Relaxed structures: WMo3S8

The amount of Re in WMo3S8 was varied, by putting it in place of one Mo atom (site 2 of 2) in cells of 48 and 24 atoms. In each cell the atoms and the lattice relaxed.

Re substituting for Mo (site 2 of 2) in WMo3S8 (P-6m2), 8.33% Re, spin-polarized, relaxed in PBE+D3(BJ) (GPAW):
{"group": "P-6m2", "cell": {"a": 6.292, "c": 24.107}, "sites": [["Mo", "2g", 0, 0, 0.2492], ["Mo", "3j", 0.3301, 0.1651, 0], ["Mo", "6n", 0.5, 0, 0.2492], ["Re", "1c", "1/3", "2/3", 0], ["S", "2g", 0, 0, 0.0655], ["S", "2g", 0, 0, 0.4345], ["S", "2h", "1/3", "2/3", 0.1842], ["S", "2h", "1/3", "2/3", 0.3142], ["S", "6n", 0.0014, 0.5007, 0.0649], ["S", "6n", 0.3333, 0.1666, 0.3142], ["S", "6n", 0.3336, 0.1668, 0.1841], ["S", "6n", 0.5, 0, 0.4345], ["W", "1d", "1/3", "2/3", 0.5], ["W", "3k", 0.3334, 0.1667, 0.5]]}

Re substituting for Mo (site 2 of 2) in WMo3S8 (P-6m2), 16.7% Re, spin-polarized, relaxed in PBE+D3(BJ) (GPAW):
{"group": "P-6m2", "cell": {"a": 3.15, "c": 48.147}, "sites": [["Mo", "1b", 0, 0, 0.5], ["Mo", "2h", "1/3", "2/3", 0.1237], ["Mo", "2h", "1/3", "2/3", 0.3749], ["Re", "1a", 0, 0, 0], ["S", "2g", 0, 0, 0.0911], ["S", "2g", 0, 0, 0.1562], ["S", "2g", 0, 0, 0.3424], ["S", "2g", 0, 0, 0.4074], ["S", "2h", "1/3", "2/3", 0.0323], ["S", "2h", "1/3", "2/3", 0.2166], ["S", "2h", "1/3", "2/3", 0.2821], ["S", "2h", "1/3", "2/3", 0.4675], ["W", "2g", 0, 0, 0.2493]]}
